Relaxed structures: SnGe7

In SnGe7, every Sn atom was replaced by Si or Pb. Each began in the structure of SnGe7, and the atoms and the lattice relaxed within its symmetry.

SnGe7 (P-4m2), relaxed in optB86b-vdW (VASP):
{"group": "P-4m2", "cell": {"a": 4.152, "c": 11.76}, "sites": [["Ge", "1c", 0.5, 0.5, 0.5], ["Ge", "2e", 0, 0, 0.2583], ["Ge", "2g", 0, 0.5, 0.3792], ["Ge", "2g", 0, 0.5, 0.8621], ["Sn", "1b", 0.5, 0.5, 0]]}

SnGe7 (P-4m2), relaxed in rMS-RPBEl (VASP):
{"group": "P-4m2", "cell": {"a": 4.141, "c": 11.626}, "sites": [["Ge", "1c", 0.5, 0.5, 0.5], ["Ge", "2e", 0, 0, 0.2589], ["Ge", "2g", 0, 0.5, 0.3793], ["Ge", "2g", 0, 0.5, 0.8619], ["Sn", "1b", 0.5, 0.5, 0]]}

SnGe7 (P-4m2), relaxed in r2SCAN+SOC (our DFT code):
{"group": "P-4m2", "cell": {"a": 4.093, "c": 11.603}, "sites": [["Ge", "1c", 0.5, 0.5, 0.5], ["Ge", "2e", 0, 0, 0.2586], ["Ge", "2g", 0, 0.5, 0.3794], ["Ge", "2g", 0, 0.5, 0.8614], ["Sn", "1b", 0.5, 0.5, 0]]}

SnGe7 (P-4m2), relaxed in HSE12 (our DFT code):
{"group": "P-4m2", "cell": {"a": 4.086, "c": 11.583}, "sites": [["Ge", "1c", 0.5, 0.5, 0.5], ["Ge", "2e", 0, 0, 0.2584], ["Ge", "2g", 0, 0.5, 0.3792], ["Ge", "2g", 0, 0.5, 0.8617], ["Sn", "1b", 0.5, 0.5, 0]]}

SiGe7 (P-4m2), relaxed in optB86b-vdW (VASP):
{"group": "P-4m2", "cell": {"a": 4.047, "c": 11.434}, "sites": [["Ge", "1c", 0.5, 0.5, 0.5], ["Ge", "2e", 0, 0, 0.2471], ["Ge", "2g", 0, 0.5, 0.3735], ["Ge", "2g", 0, 0.5, 0.8799], ["Si", "1b", 0.5, 0.5, 0]]}

SiGe7 (P-4m2), relaxed in rMS-RPBEl (VASP):
{"group": "P-4m2", "cell": {"a": 4.014, "c": 11.296}, "sites": [["Ge", "1c", 0.5, 0.5, 0.5], ["Ge", "2e", 0, 0, 0.2488], ["Ge", "2g", 0, 0.5, 0.3744], ["Ge", "2g", 0, 0.5, 0.8785], ["Si", "1b", 0.5, 0.5, 0]]}

SiGe7 (P-4m2), relaxed in r2SCAN+SOC (our DFT code):
{"group": "P-4m2", "cell": {"a": 3.99, "c": 11.275}, "sites": [["Ge", "1c", 0.5, 0.5, 0.5], ["Ge", "2e", 0, 0, 0.2477], ["Ge", "2g", 0, 0.5, 0.3738], ["Ge", "2g", 0, 0.5, 0.879], ["Si", "1b", 0.5, 0.5, 0]]}

SiGe7 (P-4m2), relaxed in HSE12 (our DFT code):
{"group": "P-4m2", "cell": {"a": 3.987, "c": 11.27}, "sites": [["Ge", "1c", 0.5, 0.5, 0.5], ["Ge", "2e", 0, 0, 0.2476], ["Ge", "2g", 0, 0.5, 0.3738], ["Ge", "2g", 0, 0.5, 0.879], ["Si", "1b", 0.5, 0.5, 0]]}

SiGe7 (P-4m2), relaxed in LDA (CP2K):
{"group": "P-4m2", "cell": {"a": 3.935, "c": 11.115}, "sites": [["Ge", "1c", 0.5, 0.5, 0.5], ["Ge", "2e", 0, 0, 0.248], ["Ge", "2g", 0, 0.5, 0.3739], ["Ge", "2g", 0, 0.5, 0.8785], ["Si", "1b", 0.5, 0.5, 0]]}

PbGe7 (P-4m2), relaxed in optB86b-vdW (VASP):
{"group": "P-4m2", "cell": {"a": 4.174, "c": 11.975}, "sites": [["Ge", "1c", 0.5, 0.5, 0.5], ["Ge", "2e", 0, 0, 0.2626], ["Ge", "2g", 0, 0.5, 0.3817], ["Ge", "2g", 0, 0.5, 0.8549], ["Pb", "1b", 0.5, 0.5, 0]]}

PbGe7 (P-4m2), relaxed in rMS-RPBEl (VASP):
{"group": "P-4m2", "cell": {"a": 4.165, "c": 11.785}, "sites": [["Ge", "1c", 0.5, 0.5, 0.5], ["Ge", "2e", 0, 0, 0.2618], ["Ge", "2g", 0, 0.5, 0.3807], ["Ge", "2g", 0, 0.5, 0.8557], ["Pb", "1b", 0.5, 0.5, 0]]}

PbGe7 (P-4m2), relaxed in r2SCAN+SOC (our DFT code):
{"group": "P-4m2", "cell": {"a": 4.114, "c": 11.761}, "sites": [["Ge", "1c", 0.5, 0.5, 0.5], ["Ge", "2e", 0, 0, 0.2621], ["Ge", "2g", 0, 0.5, 0.3813], ["Ge", "2g", 0, 0.5, 0.8556], ["Pb", "1b", 0.5, 0.5, 0]]}

PbGe7 (P-4m2), relaxed in HSE06 (our DFT code):
{"group": "P-4m2", "cell": {"a": 4.122, "c": 11.755}, "sites": [["Ge", "1c", 0.5, 0.5, 0.5], ["Ge", "2e", 0, 0, 0.2617], ["Ge", "2g", 0, 0.5, 0.381], ["Ge", "2g", 0, 0.5, 0.8563], ["Pb", "1b", 0.5, 0.5, 0]]}

PbGe7 (P-4m2), relaxed in HSE12 (our DFT code):
{"group": "P-4m2", "cell": {"a": 4.111, "c": 11.715}, "sites": [["Ge", "1c", 0.5, 0.5, 0.5], ["Ge", "2e", 0, 0, 0.2616], ["Ge", "2g", 0, 0.5, 0.381], ["Ge", "2g", 0, 0.5, 0.8565], ["Pb", "1b", 0.5, 0.5, 0]]}

PbGe7 (P-4m2), relaxed in LDA (CP2K):
{"group": "P-4m2", "cell": {"a": 4.049, "c": 11.516}, "sites": [["Ge", "1c", 0.5, 0.5, 0.5], ["Ge", "2e", 0, 0, 0.2608], ["Ge", "2g", 0, 0.5, 0.3805], ["Ge", "2g", 0, 0.5, 0.8579], ["Pb", "1b", 0.5, 0.5, 0]]}
